NiAg6Al (P4/mmm)

This crystal was modelled from NiCu6Al (P4/mmm; itself made from Cu3Al by substitution) by replacing Cu by Ag.

The geometry is from r2SCAN (our DFT code, 500 eV cutoff) under symmetry constraints. Values from the hybrid HSE06 (our DFT code), PBEsol (our DFT code) and the machine-learned potential MACE-MPA-0 follow a separate relaxation.

Computing times, on virtual CPUs of a shared Intel Xeon server
Method | k-points | One run
r2SCAN (our DFT code) | 11×11×6 | 3.1 min on 1 CPU
PBEsol (our DFT code) | 11×11×6 | 2 min on 1 CPU
mBEEF (VASP) | 11×11×6 | not given
r2SCAN+rVV10 (our DFT code) | 11×11×6 | 1.9 min on 1 CPU
HSE06 (our DFT code) | 9×9×5 | 3.5 min on 8 CPUs
MN12-SX (VASP) | 10×10×6 | not given
MACE-MPA-0 | n/a | under 1 s on 1 CPU
One run is the wall time to compute the 8-atom cell from scratch, at fixed geometry with those k-points, plus any analysis of its bands, orbitals and charges, which differs between methods. MN12-SX (VASP) takes its exact exchange from every second k-point along each axis.

The properties listed below are for a state with no moment on Ni. HSE06 tends to make a metal's bands too wide and its moments too large, so a GGA is often nearer to measurement. The density of states is a broadened average over interpolated bands, and can be 20% or more from the value at the Fermi level itself.

Property | Method and value
Formation energy (eV/atom) | r2SCAN gives 0.093, HSE06 gives 0.088, PBEsol gives 0.037, MACE-MPA-0 gives 0.060
Volume per atom (Å³) | r2SCAN gives 16.04, HSE06 gives 16.34, PBEsol gives 15.60, MACE-MPA-0 gives 16.67
Bulk modulus (GPa) | r2SCAN gives 116, PBEsol gives 128, MACE-MPA-0 gives 91
Density of states at E_F (states/eV per atom) | r2SCAN gives 0.42, HSE06 gives 0.32, PBEsol gives 0.43
Shear modulus (GPa) | r2SCAN gives 33, PBEsol gives 36, MACE-MPA-0 gives 28
Highest phonon at Γ (cm⁻¹) | PBEsol gives 210, MACE-MPA-0 gives 185

It has no band gap in r2SCAN. It has none in HSE06 or MN12-SX either.

At 0 K, PBEsol finds no imaginary vibration at the zone centre. In r2SCAN it is unstable against its elements.

The crystal is tetragonal (P4/mmm). Its primitive cell in POSCAR format:
NiAg6Al
1.0
4.0121 0 0
0 4.0121 0
0 0 7.97
Al Ni Ag
1 1 6
Direct
0.5 0.5 0.5
0 0 0
0 0 0.5
0 0.5 0.2444
0 0.5 0.7556
0.5 0.5 0
0.5 0 0.7556
0.5 0 0.2444